Computed properties of Zn3Ge3P3SbAs2 (Cm)

This crystal was built from ZnGePAs (R3m) by replacing 33.3% of the As by Sb in an ordered pattern.

How was it computed?
We optimised the atoms and lattice with plane-wave r2SCAN, keeping the symmetry. For comparison we relaxed it with PBEsol and the machine-learned potential MACE-MPA-0.

Computing times, on virtual CPUs of a shared Intel Xeon server
Method | k-points | One run
r2SCAN | 5×6×6 | 3.2 min on 2 CPUs
PBEsol | 5×6×6 | 3.4 min on 1 CPU
r2SCAN+SOC | 5×6×6 | 3.7 min on 4 CPUs
HSE06 | 5×6×6 | 2.4 min on 8 CPUs
MACE-MPA-0 | n/a | under 1 s on 1 CPU
One run is the wall time to compute the 12-atom cell from scratch, at fixed geometry with those k-points, plus any analysis of its bands, orbitals and charges, which differs between methods.

The formation energy's elemental references include orthorhombic P. The density of states is a broadened average over interpolated bands, and can be 20% or more from the value at the Fermi level itself.

Where are the atoms?
data_Zn3Ge3P3SbAs2
_symmetry_space_group_name_H-M 'Cm'
_symmetry_Int_Tables_number 8
_cell_length_a 6.879
_cell_length_b 11.92
_cell_length_c 6.911
_cell_angle_alpha 90
_cell_angle_beta 109.33
_cell_angle_gamma 90
loop_
_atom_site_label
_atom_site_fract_x
_atom_site_fract_y
_atom_site_fract_z
P1 0.6423 0 0.9245
P2 0.1407 0.1685 0.9234
Zn1 0.9953 0 0.9808
Zn2 0 0.334 0.0023
Ge1 0.5369 0 0.5754
Ge2 0.0187 0.1745 0.5738
Sb1 0.1308 0 0.3939
As1 0.1363 0.3343 0.4082

What is known of its stability?
At 0 K, r2SCAN finds no imaginary vibration at the zone centre.

What does the calculation predict?
Formation energy (eV/atom): r2SCAN gives −0.187, PBEsol gives −0.110, MACE-MPA-0 gives −0.157
Volume per atom (Å³): r2SCAN gives 22.28, PBEsol gives 21.95, MACE-MPA-0 gives 22.92
Bulk modulus (GPa): MACE-MPA-0 gives 55
Density of states within 0.4 eV of E_F (states/eV per atom): r2SCAN gives 0.06, PBEsol gives 0.09

It has no band gap in r2SCAN.